Crystal record: ErSbO4 (I-4m2)

This crystal was built from ErTaO4 (I-4m2; itself made from TiO2 by substitution) by replacing Ta by Sb.

How was it computed?
We optimised the atoms and lattice with plane-wave PBEsol in VASP, keeping the symmetry. For comparison we relaxed it with the machine-learned potential PET-OMat-S.

Computing times, on virtual CPUs of a shared server
Method | k-points | Work | Runs | Total CPU time
PBEsol (VASP) | 10×10×10 | 5 cells of 6 atoms, relaxed | 32 | 24 h
PET-OMat-S | n/a | 5 cells of 6 atoms, relaxed, some with phonons and elastic constants | 76 | 0.4 min
This crystal was computed as one of a series. A total includes any relaxation, mostly from another method's geometry, and further runs for band edges, spin states, other properties or references, whose cells and meshes can differ.

The density of states is a broadened average over interpolated bands, and can be 20% or more from the value at the Fermi level itself. PBEsol often misses the gap of magnetic compounds like this one. PBEsol: Without U the 4f levels lie too near the Fermi level. The spins were started parallel, and another order may lie lower.

Where are the atoms?
data_ErSbO4
_symmetry_space_group_name_H-M 'I-4m2'
_symmetry_Int_Tables_number 119
_cell_length_a 3.995
_cell_length_b 3.995
_cell_length_c 11.104
_cell_angle_alpha 90
_cell_angle_beta 90
_cell_angle_gamma 90
loop_
_atom_site_label
_atom_site_fract_x
_atom_site_fract_y
_atom_site_fract_z
O1 0.5 0 0.0733
O2 0 0 0.2141
Er1 0 0 0
Sb1 0.5 0 0.25

What does the calculation predict?
Property | PBEsol | PET-OMat-S
Formation energy (eV/atom) | −2.282 | n/a
Spin moment per atom (μB) | 0.50 | n/a
Volume per atom (Å³) | 14.77 | 15.04
Bulk modulus (GPa) | n/a | 141
Density of states at E_F (states/eV per atom) | 0.97 | n/a

It has no band gap in PBEsol, and the states at the Fermi level are mainly Er f.

What is known of its stability?
At 0 K, PET-OMat-S finds no imaginary vibration in a supercell of 48 atoms.